Relaxed structures: NiAuAgIn2

In NiAuAgIn2, every Ni atom was replaced by Co, Cu or Pd. Each began in the structure of NiAuAgIn2, and the atoms and the lattice relaxed within its symmetry.

NiAuAgIn2 (P3m1), relaxed in HSE06 (our DFT code):
{"group": "P3m1", "cell": {"a": 4.497, "c": 5.469}, "sites": [["Ag", "1c", "2/3", "1/3", 0.1676], ["Au", "1b", "1/3", "2/3", 0.9433], ["In", "1a", 0, 0, 0.3606], ["In", "1c", "2/3", "1/3", 0.675], ["Ni", "1a", 0, 0, 0.8534]]}

NiAuAgIn2 (P3m1), relaxed in HISS (our DFT code):
{"group": "P3m1", "cell": {"a": 4.486, "c": 5.439}, "sites": [["Ag", "1c", "2/3", "1/3", 0.168], ["Au", "1b", "1/3", "2/3", 0.9444], ["In", "1a", 0, 0, 0.3601], ["In", "1c", "2/3", "1/3", 0.6756], ["Ni", "1a", 0, 0, 0.8519]]}

NiAuAgIn2 (P3m1), relaxed in LDA (SIESTA):
{"group": "P3m1", "cell": {"a": 4.383, "c": 5.433}, "sites": [["Ag", "1c", "2/3", "1/3", 0.1638], ["Au", "1b", "1/3", "2/3", 0.9449], ["In", "1a", 0, 0, 0.363], ["In", "1c", "2/3", "1/3", 0.6685], ["Ni", "1a", 0, 0, 0.8598]]}

CoAuAgIn2 (P3m1), spin-polarized, relaxed in PBEsol (our DFT code):
{"group": "P3m1", "cell": {"a": 4.421, "c": 5.487}, "sites": [["Ag", "1c", "2/3", "1/3", 0.1622], ["Au", "1b", "1/3", "2/3", 0.9303], ["Co", "1a", 0, 0, 0.8721], ["In", "1a", 0, 0, 0.368], ["In", "1c", "2/3", "1/3", 0.6674]]}

CuAuAgIn2 (P3m1), relaxed in HISS (our DFT code):
{"group": "P3m1", "cell": {"a": 4.492, "c": 5.624}, "sites": [["Ag", "1c", "2/3", "1/3", 0.163], ["Au", "1b", "1/3", "2/3", 0.9329], ["Cu", "1a", 0, 0, 0.8689], ["In", "1a", 0, 0, 0.367], ["In", "1c", "2/3", "1/3", 0.6682]]}

PdAuAgIn2 (P3m1), relaxed in PBEsol (our DFT code):
{"group": "P3m1", "cell": {"a": 4.521, "c": 5.575}, "sites": [["Ag", "1c", "2/3", "1/3", 0.1638], ["Au", "1b", "1/3", "2/3", 0.9914], ["In", "1a", 0, 0, 0.3441], ["In", "1c", "2/3", "1/3", 0.6658], ["Pd", "1a", 0, 0, 0.835]]}

PdAuAgIn2 (P3m1), relaxed in HSE06 (our DFT code):
{"group": "P3m1", "cell": {"a": 4.613, "c": 5.536}, "sites": [["Ag", "1c", "2/3", "1/3", 0.1641], ["Au", "1b", "1/3", "2/3", 0.9872], ["In", "1a", 0, 0, 0.3439], ["In", "1c", "2/3", "1/3", 0.6677], ["Pd", "1a", 0, 0, 0.8371]]}

PdAuAgIn2 (P3m1), relaxed in HISS (our DFT code):
{"group": "P3m1", "cell": {"a": 4.603, "c": 5.516}, "sites": [["Ag", "1c", "2/3", "1/3", 0.1641], ["Au", "1b", "1/3", "2/3", 0.9885], ["In", "1a", 0, 0, 0.3433], ["In", "1c", "2/3", "1/3", 0.6678], ["Pd", "1a", 0, 0, 0.8363]]}

PdAuAgIn2 (P3m1), relaxed in LDA (SIESTA):
{"group": "P3m1", "cell": {"a": 4.485, "c": 5.527}, "sites": [["Ag", "1c", "2/3", "1/3", 0.1624], ["Au", "1b", "1/3", "2/3", 0.9881], ["In", "1a", 0, 0, 0.3467], ["In", "1c", "2/3", "1/3", 0.664], ["Pd", "1a", 0, 0, 0.8388]]}

PdAuAgIn2 (P3m1), held on the lattice of NiAuAgIn2, relaxed in r2SCAN (our DFT code):
{"group": "P3m1", "cell": {"a": 4.453, "c": 5.532}, "sites": [["Ag", "1c", "2/3", "1/3", 0.1648], ["Au", "1b", "1/3", "2/3", 0.9946], ["In", "1a", 0, 0, 0.3459], ["In", "1c", "2/3", "1/3", 0.6624], ["Pd", "1a", 0, 0, 0.8324]]}

PdAuAgIn2 (P3m1), held on the lattice of NiAuAgIn2, relaxed in PBEsol (our DFT code):
{"group": "P3m1", "cell": {"a": 4.419, "c": 5.492}, "sites": [["Ag", "1c", "2/3", "1/3", 0.164], ["Au", "1b", "1/3", "2/3", 0.9947], ["In", "1a", 0, 0, 0.3456], ["In", "1c", "2/3", "1/3", 0.6619], ["Pd", "1a", 0, 0, 0.8338]]}

PdAuAgIn2 (P3m1), held on the lattice of NiAuAgIn2, relaxed in HISS (our DFT code):
{"group": "P3m1", "cell": {"a": 4.486, "c": 5.441}, "sites": [["Ag", "1c", "2/3", "1/3", 0.1638], ["Au", "1b", "1/3", "2/3", 0.9942], ["In", "1a", 0, 0, 0.3437], ["In", "1c", "2/3", "1/3", 0.6643], ["Pd", "1a", 0, 0, 0.8339]]}
